Relaxed structures: RbGaF3

One point defect at a time was put into RbGaF3: F vacancy (site 1 of 6); Ga vacancy (site 2 of 2); Cu interstitial. The perfect cell has 30 atoms. Its lattice was held, and the atoms relaxed.

RbGaF3 (P1), relaxed in HSE06:
30
Lattice="3.8915 4.1253 -6.2859 4.5323 -7.1406 0.026 -5.547 -2.6835 -6.1885" pbc="T T T"
Ga 0.651 -1.78 -11.319
F 2.843 -4.417 -10.072
Ga 1.862 -2.943 -9.602
F 3.071 -1.925 -8.675
F -1.586 -1.814 -8.651
Rb -0.381 0.791 -8.456
Rb -0.506 -6.239 -8.406
F 5.673 -3.782 -8.173
F 1.016 -3.671 -8.149
F 1.824 -6.384 -6.796
F 1.949 0.646 -6.846
Rb 3.908 3.909 -6.263
Rb 3.783 -3.121 -6.213
Rb -0.874 -3.01 -6.189
F 4.267 -6.066 -5.379
F -0.39 -5.956 -5.355
F 4.392 0.964 -5.429
Ga 1.417 -6.016 -5.056
Ga 1.541 1.014 -5.106
F 6.236 -4.293 -4.898
F 1.579 -4.183 -4.874
F -3.078 -4.072 -4.85
F 3.733 -1.623 -3.859
F -0.924 -1.512 -3.836
Ga 2.752 -0.149 -3.39
Ga 2.627 -7.179 -3.34
F 3.836 -6.161 -2.413
Rb 0.384 -3.445 -2.194
F 1.906 -0.877 -1.937
F 2.715 -3.59 -0.584

RbGaF3 (P1), relaxed in PBEsol:
30
Lattice="3.7643 4.102 -6.195 4.411 -7.0978 0.041 -5.4128 -2.6647 -6.1248" pbc="T T T"
Ga 0.551 -1.774 -11.14
F 0.728 0.067 -10.966
F 2.821 -4.366 -9.998
Ga 1.817 -2.912 -9.483
F 3.053 -1.889 -8.579
F -1.477 -1.779 -8.569
Rb -0.436 0.813 -8.355
Rb -0.554 -6.174 -8.305
F 5.595 -3.798 -7.999
F 1.066 -3.688 -7.989
F 1.806 0.578 -6.751
F 1.688 -6.409 -6.7
Rb 3.762 3.873 -6.196
Rb 3.644 -3.114 -6.145
Rb -0.886 -3.004 -6.136
F 4.03 -5.986 -5.276
F -0.499 -5.876 -5.267
F 4.149 1.001 -5.327
Ga 1.316 -5.986 -4.954
Ga 1.435 1.001 -5.005
F 6.022 -4.256 -4.791
F 1.493 -4.146 -4.781
F 3.704 -1.591 -3.863
F -0.825 -1.48 -3.854
Ga 2.582 -7.125 -3.297
Ga 2.7 -0.137 -3.348
F 3.818 -6.101 -2.394
Rb 0.329 -3.399 -2.17
F 1.949 -0.913 -1.854
F 2.571 -3.634 -0.566

RbGaF3 (P1), relaxed in r2SCAN:
30
Lattice="3.7596 4.094 -6.2936 4.2578 -6.9239 0.058 -5.3827 -2.6834 -6.2241" pbc="T T T"
Ga 0.495 -1.726 -11.312
F 2.776 -4.23 -10.134
Ga 1.715 -2.833 -9.607
F 2.942 -1.785 -8.736
F -1.525 -1.736 -8.732
Rb -0.422 0.804 -8.465
Rb -0.631 -6.071 -8.403
F 5.504 -3.69 -8.108
F 1.038 -3.641 -8.104
F 1.777 0.47 -6.793
F 1.568 -6.405 -6.731
Rb 3.743 3.955 -6.31
Rb -0.933 -2.871 -6.244
Rb 3.534 -2.92 -6.248
F 3.868 -5.772 -5.361
F -0.599 -5.724 -5.357
F 4.077 1.103 -5.423
Ga 1.411 1.006 -5.084
Ga 1.202 -5.869 -5.022
F 5.873 -4.087 -4.908
F -3.06 -3.989 -4.9
F 1.406 -4.038 -4.904
F 3.692 -1.498 -3.906
F -0.775 -1.449 -3.902
Ga 2.631 -0.101 -3.379
Ga 2.422 -6.976 -3.317
F 3.649 -5.928 -2.447
Rb 0.285 -3.339 -2.175
F 1.954 -0.909 -1.876
F 2.484 -3.673 -0.503

A neutral Cu interstitial in RbGaF3 (P1), 30-atom cell, spin-polarized, relaxed in HSE06:
31
Lattice="3.8915 4.1253 -6.2859 4.5323 -7.1406 0.026 -5.547 -2.6835 -6.1885" pbc="T T T"
Ga 0.302 -1.632 -11.709
F 3.497 -4.331 -10.229
Cu -0.004 -3.243 -10.073
Ga 2.177 -3.375 -9.365
F -1.592 -1.954 -8.722
F 3.181 -2.025 -8.631
Rb -0.455 0.679 -8.469
Rb -0.446 -6.343 -8.338
F 5.909 -3.744 -8.045
F 2.151 -4.498 -7.867
F 1.841 0.362 -6.921
F 1.59 -7.01 -6.611
Rb 3.851 -3.223 -6.146
Rb -0.932 -3.004 -6.149
F 4.102 1.54 -6.016
F 4.284 -6.002 -5.498
F -0.533 -5.942 -5.358
Ga 1.559 1.038 -5.261
Ga 1.254 -6.154 -5.02
F 1.493 -4.304 -4.999
F 6.266 -4.294 -4.937
F -3.089 -4.056 -4.922
F -0.898 -1.441 -3.913
F 3.756 -1.553 -3.832
Ga 2.564 -0.122 -3.414
Ga 2.62 -7.149 -3.33
F 3.899 -6.062 -2.573
Rb 0.184 -3.484 -2.379
F 1.745 -0.841 -1.994
F 2.652 -3.342 -0.907
Rb 4.459 -7.049 -0.049

A neutral Cu interstitial in RbGaF3 (P1), 30-atom cell, spin-polarized, relaxed in PBEsol:
31
Lattice="3.7643 4.102 -6.195 4.411 -7.0978 0.041 -5.4128 -2.6647 -6.1248" pbc="T T T"
Ga 0.142 -1.524 -11.554
Cu -0.159 -3.216 -10.085
F 3.257 -4.562 -9.683
Ga 1.997 -3.259 -9.323
F 3.152 -1.98 -8.664
F -1.482 -2.037 -8.553
Rb -0.418 -6.267 -8.334
Rb -0.341 0.491 -8.248
F 5.861 -3.975 -7.938
F 1.43 -3.93 -7.623
F 1.94 0.159 -6.804
F 1.677 -6.844 -6.647
Rb 3.639 -3.249 -6.155
Rb -1.044 -9.408 -6.055
Rb -0.842 -3.139 -6.12
F 3.772 1.76 -5.946
F 4.323 -5.844 -5.52
F -0.574 -6.485 -5.27
Ga 1.756 1.186 -5.286
Ga 1.234 -6.314 -4.936
F 1.278 -4.466 -4.835
F 6.118 -4.092 -4.826
F -3.061 -3.961 -4.781
F -0.624 -1.444 -3.969
F 3.568 -1.609 -3.806
Ga 2.452 -0.062 -3.363
Ga 2.645 -7.248 -3.284
F 3.727 -5.985 -2.495
Rb 0.263 -3.437 -2.361
F 1.592 -0.73 -1.935
F 2.613 -3.077 -0.876

A neutral Cu interstitial in RbGaF3 (P1), 30-atom cell, spin-polarized, relaxed in r2SCAN:
31
Lattice="3.7596 4.094 -6.2936 4.2578 -6.9239 0.058 -5.3827 -2.6834 -6.2241" pbc="T T T"
Ga 0.098 -1.562 -11.731
F 3.334 -4.255 -10.112
Cu -0.176 -3.067 -10.048
Ga 1.994 -3.221 -9.387
F -1.599 -1.935 -8.741
F 3.084 -1.913 -8.706
Rb -0.48 -6.158 -8.391
Rb -0.446 0.631 -8.392
F 5.78 -3.805 -8.104
F 1.829 -4.272 -7.825
F 1.808 0.093 -6.845
F 1.492 -6.916 -6.607
Rb -1.226 -9.295 -6.195
Rb -0.942 -2.966 -6.241
Rb 3.578 -2.964 -6.156
F 3.686 1.65 -6.022
F 4.085 -5.639 -5.589
F -0.684 -5.996 -5.354
Ga 1.647 1.133 -5.337
Ga 1.116 -6.083 -5.005
F 1.279 -4.236 -5.004
F -3.152 -3.944 -5.008
F 5.947 -3.97 -4.881
F -0.59 -1.354 -4.07
F 3.522 -1.53 -3.737
Ga 2.318 -0.069 -3.381
Ga 2.507 -7.014 -3.343
F 3.678 -5.835 -2.563
Rb 0.106 -3.37 -2.404
F 1.586 -0.778 -1.911
F 2.425 -3.267 -0.873
